Tetragonal CuTl3As2Se2 from first principles

This crystal was derived from CuIn3As2Se2 (P-4m2) by replacing In by Tl.

r2SCAN: meta-GGA DFT (our DFT code), gave the structure
PBEsol: plane-wave DFT (our DFT code), relaxed for itself

Computing times, on virtual CPUs of a shared AMD EPYC server
Method | k-points | One run
r2SCAN (our DFT code) | 6×6×2 | 38 s on 1 CPU
PBEsol (our DFT code) | 6×6×2 | 36 s on 1 CPU
mBEEF (VASP) | 6×6×2 | not given
SCAN (GPAW) | 6×6×2 | not given
SCAN0 (VASP) | 4×4×1 | not given
HSE06 (our DFT code) | 5×5×2 | 65 s on 2 CPUs
One run is the wall time to compute the 8-atom cell from scratch, at fixed geometry with those k-points, plus any analysis of its bands, orbitals and charges, which differs between methods. Semilocal runs correct the energies, forces and stresses of HSE06 (our DFT code) for a coarse k-mesh, and a single run's time leaves them out.

For the thermal conductivity, force constants were fitted to randomly displaced supercells, with k-meshes of their own, for the phonons' Boltzmann equation with three-phonon, four-phonon and isotope scattering. The crystal is perfect, ordered and at its 0 K volume, and conduction and scattering by electrons are left out. With r2SCAN or PBEsol, half of about 90 measured crystals came within a fifth and nine in ten within a factor of 2, not counting the softest and most anharmonic, for which no value is given. Where a gap was too narrow for Born charges, long-range dipole forces are left out, which in tests changed a value by up to about 10%. A learned potential lacks long-range dipole forces, and is typically 10 to 25% from DFT. A review of the runs doubts the band gap from SCAN0 (VASP), as the k-mesh, or the interpolation on it, may be too coarse.

Formation energy (eV/atom): r2SCAN gives −0.111, PBEsol gives −0.012
Volume per atom (Å³): r2SCAN gives 28.24, PBEsol gives 27.68
Mean lattice thermal conductivity at 300 K (W/(m K)): r2SCAN gives 3.28, PBEsol gives 3.27
Bulk modulus (GPa): PBEsol gives 50

It has no band gap in r2SCAN. It has none in HSE06 either. SCAN0 typically makes a semiconductor's gap 0.7 eV too wide. The hybrid SCAN0 in the program VASP disagrees on the band gap, giving 0.43 eV.

At 0 K, r2SCAN finds no imaginary vibration at the zone centre.

The crystal is tetragonal, P-4m2 (No. 115), with a = 4.344 Å, c = 11.974 Å. Its sites are Cu 1a (0, 0, 0); As 2g (0, 1/2, 0.3664); Se 2g (1/2, 0, 0.0948); Tl 1d (0, 0, 1/2), 2f (1/2, 1/2, 0.2337).